Trigonal AuAg4 from first principles

The starting structure is that of Ag (Fm-3m), with 1/5 of the Ag replaced by Au in one ordered arrangement.

Method
The geometry is from PBEsol (VASP, 520 eV cutoff) under symmetry constraints. Values from the machine-learned potential PET-OMAD-S and PW91 (Quantum ESPRESSO) follow a separate relaxation.

Computing times, on virtual CPUs of a shared server
Method | k-points | One run
PBEsol (VASP) | 14×14×14 | not given
PW91 (Quantum ESPRESSO) | 14×14×14 | 2.5 min on 8 CPUs
SCAN (VASP) | 14×14×14 | not given
PET-OMAD-S | n/a | under 1 s on 1 CPU
One run is the wall time to compute the 5-atom cell from scratch, at fixed geometry with those k-points, plus any analysis of its bands, orbitals and charges, which differs between methods.

The density of states is a broadened average over interpolated bands, and can be 20% or more from the value at the Fermi level itself.

Structure
data_AuAg4
_symmetry_space_group_name_H-M 'R-3m'
_symmetry_Int_Tables_number 166
_cell_length_a 2.873
_cell_length_b 2.873
_cell_length_c 34.994
_cell_angle_alpha 90
_cell_angle_beta 90
_cell_angle_gamma 120
loop_
_atom_site_label
_atom_site_fract_x
_atom_site_fract_y
_atom_site_fract_z
Ag1 0 0 0.4004
Ag2 0 0 0.2
Au1 0 0 0

Stability
At 0 K, PET-OMAD-S finds no imaginary vibration in a supercell of 80 atoms.

Properties
Property | PBEsol | PET-OMAD-S | PW91
Formation energy (eV/atom) | −0.019 | −0.017 | −0.020
Volume per atom (Å³) | 16.68 | 16.66 | 17.78
Bulk modulus (GPa) | n/a | 123 | n/a
Density of states at E_F (states/eV per atom) | 0.26 | n/a | 0.27

It has no band gap in PBEsol.

Experiment
A sample of this composition has been made, with a cell that fits Fm-3m (McKeehan, 1922).